Relaxed structures: Ba2ZrTiO6

Biaxial strain was applied to Ba2ZrTiO6 in the (001) plane. Positive strain is tensile. The atoms and the rest of the lattice relaxed, so that the only stress is the imposed one.

Ba2ZrTiO6 (Pmm2), -0.75% biaxial strain in the (001) plane, relaxed in PBE (VASP):
{"group": "Pmm2", "cell": {"a": 4.117, "b": 8.135, "c": 4.257}, "sites": [["Ba", "2h", 0.5, 0.2417, 0.5865], ["O", "1a", 0, 0, 0.5386], ["O", "1b", 0, 0.5, 0.5685], ["O", "1c", 0.5, 0, 0.0681], ["O", "1d", 0.5, 0.5, 0.0665], ["O", "2g", 0, 0.239, 0.0579], ["Ti", "1a", 0, 0, 0.1122], ["Zr", "1b", 0, 0.5, 0.0772]]}

Ba2ZrTiO6 (Pmm2), -1.5% biaxial strain in the (001) plane, relaxed in PBE (VASP):
{"group": "Pmm2", "cell": {"a": 4.085, "b": 8.074, "c": 4.292}, "sites": [["Ba", "2h", 0.5, 0.2419, 0.5898], ["O", "1a", 0, 0, 0.5372], ["O", "1b", 0, 0.5, 0.5662], ["O", "1c", 0.5, 0, 0.0685], ["O", "1d", 0.5, 0.5, 0.06], ["O", "2g", 0, 0.239, 0.0562], ["Ti", "1a", 0, 0, 0.1147], ["Zr", "1b", 0, 0.5, 0.0816]]}

Ba2ZrTiO6 (Pmm2), -2.25% biaxial strain in the (001) plane, relaxed in PBE (VASP):
{"group": "Pmm2", "cell": {"a": 4.054, "b": 8.012, "c": 4.346}, "sites": [["Ba", "2h", 0.5, 0.242, 0.5956], ["O", "1a", 0, 0, 0.5349], ["O", "1b", 0, 0.5, 0.5616], ["O", "1c", 0.5, 0, 0.0691], ["O", "1d", 0.5, 0.5, 0.0485], ["O", "2g", 0, 0.239, 0.0538], ["Ti", "1a", 0, 0, 0.1186], ["Zr", "1b", 0, 0.5, 0.0887]]}

Ba2ZrTiO6 (Pmm2), -2.25% biaxial strain in the (001) plane, other dimensions held, relaxed in PBE (VASP):
{"group": "Pmm2", "cell": {"a": 4.054, "b": 8.012, "c": 4.229}, "sites": [["Ba", "2h", 0.5, 0.242, 0.5852], ["O", "1a", 0, 0, 0.5429], ["O", "1b", 0, 0.5, 0.5691], ["O", "1c", 0.5, 0, 0.069], ["O", "1d", 0.5, 0.5, 0.0658], ["O", "2g", 0, 0.239, 0.0568], ["Ti", "1a", 0, 0, 0.1113], ["Zr", "1b", 0, 0.5, 0.0779]]}
